BaCaZnN2 (Cmcm)

This crystal was derived from Ca2ZnN2 (I4/mmm) by replacing 50% of the Ca by Ba in an ordered pattern.

Method
Our DFT code relaxed the cell in PBE, with our DFT code's soft PAW datasets, plane waves to 420 eV, Gaussian smearing of 0.02 eV. That geometry also served for the hybrid HSEsol (our DFT code). A copy was also relaxed with the machine-learned potential MACE-MPA-0 and r2SCAN (our DFT code).

Computing times, on virtual CPUs of a shared Intel Xeon (Granite Rapids) server
Method | k-points | Work | Runs | Total CPU time
PBE (our DFT code) | 5×5×5 | 5 cells of 10 atoms, relaxed, some with phonons, elastic constants and permittivity | 160 | 1.7 h
r2SCAN (our DFT code) | 5×5×5 | 2 cells of 10 atoms, relaxed, with phonons and permittivity | 38 | 1.8 h
HSEsol (our DFT code) | 3×3×3 | 2 cells of 10 atoms, fixed geometry | 2 | 6.7 min
MACE-MPA-0 | n/a | 5 cells of 10 atoms, relaxed, some with phonons | 131 | 0.8 min
This crystal was computed as one of a series. A total includes any relaxation, mostly from another method's geometry, and further runs for band edges, spin states, other properties or references, whose cells and meshes can differ.

A machine-learned potential finds that this structure, once disturbed, distorts and gains at least 13 meV per atom. In PBE, the valence edge lies off the points of symmetry and was only roughly located, which at times puts the hole mass 10% or more off.

Structure
The crystal is orthorhombic (Cmcm). Its primitive cell in POSCAR format:
BaCaZnN2
1.0
5.4488 0 0
0 0 5.6467
0 -6.4454 -2.8233
N Ba Ca Zn
4 2 2 2
Direct
0.5 0.6264 0.2527
0 0.1584 0.3168
0 0.8736 0.7473
0.5 0.3416 0.6832
0.5 0.8402 0.6804
0 0.6598 0.3196
0 0.3368 0.6736
0.5 0.1632 0.3264
0 0.0149 0.0297
0.5 0.4851 0.9703

Ba has 5 N at 2.76 to 2.82 Å.

Properties
Method | Band gap (eV) | Formation energy (eV/atom) | Volume per atom (Å³) | Harmonic-mean hole mass (m_e)
PBE | 0.76 | −0.490 | 19.83 | 0.87
HSEsol | 1.53 | n/a | n/a | n/a
MACE-MPA-0 | n/a | −0.524 | 20.00 | n/a
r2SCAN | 1.07 | −0.647 | 19.47 | n/a

In PBE the gap is indirect; the valence edge is mainly N p; the conduction edge is mainly Zn d and N p. Local-orbital LDA in the program SIESTA disagrees on the formation energy, giving −0.911 eV/atom.

Stability
At 0 K, PBE finds it unstable, with imaginary vibration at the zone centre (down to 114i cm⁻¹).